Rb2NiI4Br (I4mm)

This crystal was modelled from Cs2NiBr5 (I4mm) by replacing Cs by Rb, then replacing 80% of the Br by I in an ordered pattern.

r2SCAN: meta-GGA DFT (our DFT code), gave the structure
HSE06: hybrid DFT (our DFT code), relaxed for itself
PBEsol: plane-wave DFT (our DFT code), relaxed for itself

Computing times, on virtual CPUs of a shared AMD EPYC server
Method | k-points | One run
r2SCAN (our DFT code) | 7×7×7 | 3.3 min on 2 CPUs
PBEsol (our DFT code) | 7×7×7 | 3.5 min on 1 CPU
r2SCAN (our DFT code, second run) | 7×7×7 | 1.7 min on 2 CPUs
HSE12 (our DFT code) | 7×7×7 | 2.9 min on 16 CPUs
HSE06 (our DFT code) | 7×7×7 | 2.5 min on 16 CPUs
HSE06 (VASP) | 6×6×6 | not given
PBEsol+DMFT (w2dynamics) | 6×6×6 | not given
One run is the wall time to compute the 8-atom cell from scratch, at fixed geometry with those k-points, plus any analysis of its bands, orbitals and charges, which differs between methods. HSE06 (VASP) takes its exact exchange from every second k-point along each axis. DMFT's k-points and times are for primitive cells, which can have fewer atoms, and one run covers its bands and all the iterations of its loop.

Spin-orbit coupling is left out of the properties listed below, though the crystal holds I. The formation energy's elemental references include the Br2 molecule and the I2 molecule. Bulk Rb2NiI4Br was computed with parallel spins. At its relaxed geometry under PBEsol, the lower of two antiparallel starts ends within 15 meV per magnetic atom, so the true order is left open. That test may not hold for r2SCAN, which finds much larger moments.

{"space_group": "I4mm (No. 107)", "abc_angstrom": [8.036, 8.036, 10.213], "angles": [90, 90, 90], "sites": [["Ni", "2a", 0, 0, 0.785], ["Br", "2a", 0, 0, 0.0234], ["I", "8c", 0.2734, 0.2734, 0.2458], ["Rb", "4b", 0, 0.5, 0.4978]]}

Property | r2SCAN | HSE06 | PBEsol
Band gap (eV) | 0.20 | 0.42 | 0.00
Formation energy (eV/atom) | −1.143 | −1.095 | −1.002
Spin moment per atom (μB) | 0.13 | 0.12 | 0.12
Volume per atom (Å³) | 41.22 | 42.58 | 38.41
Harmonic-mean electron mass (m_e) | n/a | 0.967 | n/a

The r2SCAN gap is so narrow that the bands may be crossed or inverted. Local-orbital LDA in the program SIESTA disagrees on the volume per atom, giving 35.32 Å³. Dynamical mean-field theory (PBEsol+DMFT in w2dynamics; U = 8.9 eV and J = 0.93 eV on Ni d; a static U of 3 eV on Br p and 3 eV on I p) describes the paramagnet at 600 K. Such results depend on U and J, and a gap is typically 0.6 eV off. The paramagnet is an insulator, whose states are 48% Ni d just below the gap and 21% just above. It has a gap of about 0.5 eV and unscreened d moments of up to 1.1 μB.

At 0 K, r2SCAN finds a vibration that is very soft or unstable.